Relaxed structures: Ga5AsSb4

Biaxial strain was applied to Ga5AsSb4 in the (110) plane. Positive strain is tensile. Indices refer to the conventional cell of the ordered crystal (I-4). On the cubic axes of the simpler crystal in which As and Sb aren't told apart, (110) is of the type {210}. The atoms and the rest of the lattice relaxed, so that the only stress is the imposed one.

Ga5AsSb4 (I-4), relaxed in HSE06 (VASP):
{"group": "I-4", "cell": {"a": 9.553, "c": 6.044}, "sites": [["As", "2a", 0, 0, 0], ["Ga", "2d", 0, 0.5, 0.75], ["Ga", "8g", 0.0951, 0.8087, 0.2345], ["Sb", "8g", 0.1004, 0.2963, 0.5002]]}

Ga5AsSb4 (I-4), relaxed in r2SCAN (VASP):
{"group": "I-4", "cell": {"a": 9.545, "c": 6.04}, "sites": [["As", "2a", 0, 0, 0], ["Ga", "2d", 0, 0.5, 0.75], ["Ga", "8g", 0.095, 0.8089, 0.2342], ["Sb", "8g", 0.1004, 0.2963, 0.5001]]}

Ga5AsSb4 (I-4), -0.75% biaxial strain in the (110) plane, relaxed in HSE06 (VASP):
{"group": "C2", "cell": {"a": 13.405, "b": 5.998, "c": 9.522, "beta": 134.54}, "sites": [["As", "2a", 0, 0.0005, 0], ["Ga", "2b", 0, 0.7495, 0.5], ["Ga", "4c", 0.0951, 0.2338, 0.2863], ["Ga", "4c", 0.1912, 0.7651, 0.0961], ["Sb", "4c", 0.1004, 0.5007, 0.804], ["Sb", "4c", 0.2037, 0.0005, 0.6032]]}

Ga5AsSb4 (I-4), -0.75% biaxial strain in the (110) plane, relaxed in PBEsol (VASP):
{"group": "C2", "cell": {"a": 13.356, "b": 5.976, "c": 9.489, "beta": 134.52}, "sites": [["As", "2a", 0, 0.0005, 0], ["Ga", "2b", 0, 0.7495, 0.5], ["Ga", "4c", 0.095, 0.2333, 0.2863], ["Ga", "4c", 0.1913, 0.7654, 0.0962], ["Sb", "4c", 0.1003, 0.5007, 0.8041], ["Sb", "4c", 0.2039, 0.0005, 0.6035]]}

Ga5AsSb4 (I-4), -0.75% biaxial strain in the (110) plane, relaxed in r2SCAN (VASP):
{"group": "C2", "cell": {"a": 13.398, "b": 5.995, "c": 9.518, "beta": 134.53}, "sites": [["As", "2a", 0, 0.0003, 0], ["Ga", "2b", 0, 0.7495, 0.5], ["Ga", "4c", 0.095, 0.2335, 0.2861], ["Ga", "4c", 0.1912, 0.7654, 0.0962], ["Sb", "4c", 0.1003, 0.5007, 0.8041], ["Sb", "4c", 0.2038, 0.0005, 0.6033]]}

Ga5AsSb4 (I-4), +0.75% biaxial strain in the (110) plane, relaxed in HSE06 (VASP):
{"group": "C2", "cell": {"a": 13.447, "b": 6.088, "c": 9.548, "beta": 134.55}, "sites": [["As", "2a", 0, 0.9996, 0], ["Ga", "2b", 0, 0.2504, 0.5], ["Ga", "4c", 0.0951, 0.7659, 0.2864], ["Ga", "4c", 0.1913, 0.2351, 0.0961], ["Sb", "4c", 0.1004, 0.4993, 0.804], ["Sb", "4c", 0.2037, 0.9997, 0.6032]]}

Ga5AsSb4 (I-4), +0.75% biaxial strain in the (110) plane, relaxed in PBEsol (VASP):
{"group": "C2", "cell": {"a": 13.387, "b": 6.066, "c": 9.508, "beta": 134.52}, "sites": [["As", "2a", 0, 0.9995, 0], ["Ga", "2b", 0, 0.2505, 0.5], ["Ga", "4c", 0.095, 0.7665, 0.2863], ["Ga", "4c", 0.1913, 0.2348, 0.0963], ["Sb", "4c", 0.1002, 0.4991, 0.8041], ["Sb", "4c", 0.2039, 0.9996, 0.6035]]}

Ga5AsSb4 (I-4), +0.75% biaxial strain in the (110) plane, relaxed in r2SCAN (VASP):
{"group": "C2", "cell": {"a": 13.434, "b": 6.085, "c": 9.54, "beta": 134.54}, "sites": [["As", "2a", 0, 0.9997, 0], ["Ga", "2b", 0, 0.2505, 0.5], ["Ga", "4c", 0.095, 0.7661, 0.2861], ["Ga", "4c", 0.1912, 0.2349, 0.0962], ["Sb", "4c", 0.1004, 0.4992, 0.8041], ["Sb", "4c", 0.2037, 0.9997, 0.6032]]}

Ga5AsSb4 (I-4), +1.5% biaxial strain in the (110) plane, relaxed in HSE06 (VASP):
{"group": "C2", "cell": {"a": 13.383, "b": 6.134, "c": 9.544, "beta": 134.09}, "sites": [["As", "2a", 0, 0.9992, 0], ["Ga", "2b", 0, 0.2508, 0.5], ["Ga", "4c", 0.0951, 0.7662, 0.2865], ["Ga", "4c", 0.1912, 0.2357, 0.096], ["Sb", "4c", 0.1004, 0.4988, 0.8039], ["Sb", "4c", 0.2037, 0.9993, 0.6032]]}

Ga5AsSb4 (I-4), +1.5% biaxial strain in the (110) plane, relaxed in PBEsol (VASP):
{"group": "C2", "cell": {"a": 13.317, "b": 6.112, "c": 9.499, "beta": 134.03}, "sites": [["As", "2a", 0, 0.9991, 0], ["Ga", "2b", 0, 0.2509, 0.5], ["Ga", "4c", 0.095, 0.7669, 0.2863], ["Ga", "4c", 0.1913, 0.2354, 0.0962], ["Sb", "4c", 0.1002, 0.4986, 0.804], ["Sb", "4c", 0.204, 0.9991, 0.6035]]}

Ga5AsSb4 (I-4), +1.5% biaxial strain in the (110) plane, relaxed in r2SCAN (VASP):
{"group": "C2", "cell": {"a": 13.369, "b": 6.13, "c": 9.535, "beta": 134.07}, "sites": [["As", "2a", 0, 0.9994, 0], ["Ga", "2b", 0, 0.251, 0.5], ["Ga", "4c", 0.0949, 0.7664, 0.286], ["Ga", "4c", 0.1913, 0.2354, 0.0963], ["Sb", "4c", 0.1003, 0.4987, 0.804], ["Sb", "4c", 0.2037, 0.9993, 0.6031]]}

Ga5AsSb4 (I-4), +1.5% biaxial strain in the (110) plane, other dimensions held, relaxed in HSE06 (VASP):
{"group": "C2", "cell": {"a": 13.507, "b": 6.134, "c": 9.623, "beta": 134.57}, "sites": [["As", "2a", 0, 0.9993, 0], ["Ga", "2b", 0, 0.2507, 0.5], ["Ga", "4c", 0.0951, 0.7659, 0.2865], ["Ga", "4c", 0.1912, 0.2356, 0.096], ["Sb", "4c", 0.1004, 0.499, 0.8039], ["Sb", "4c", 0.2036, 0.9995, 0.6031]]}

Ga5AsSb4 (I-4), +1.5% biaxial strain in the (110) plane, other dimensions held, relaxed in PBEsol (VASP):
{"group": "C2", "cell": {"a": 13.457, "b": 6.112, "c": 9.587, "beta": 134.57}, "sites": [["As", "2a", 0, 0.0007, 0], ["Ga", "2b", 0, 0.2492, 0.5], ["Ga", "4c", 0.0951, 0.7647, 0.9038], ["Ga", "4c", 0.1913, 0.2335, 0.2863], ["Sb", "4c", 0.1005, 0.5006, 0.3967], ["Sb", "4c", 0.2037, 0.0012, 0.804]]}

Ga5AsSb4 (I-4), +1.5% biaxial strain in the (110) plane, other dimensions held, relaxed in r2SCAN (VASP):
{"group": "C2", "cell": {"a": 13.499, "b": 6.13, "c": 9.617, "beta": 134.57}, "sites": [["As", "2a", 0, 0.0004, 0], ["Ga", "2b", 0, 0.2492, 0.5], ["Ga", "4c", 0.0951, 0.7648, 0.9038], ["Ga", "4c", 0.1911, 0.2339, 0.2861], ["Sb", "4c", 0.1006, 0.5004, 0.3969], ["Sb", "4c", 0.2036, 0.0011, 0.804]]}
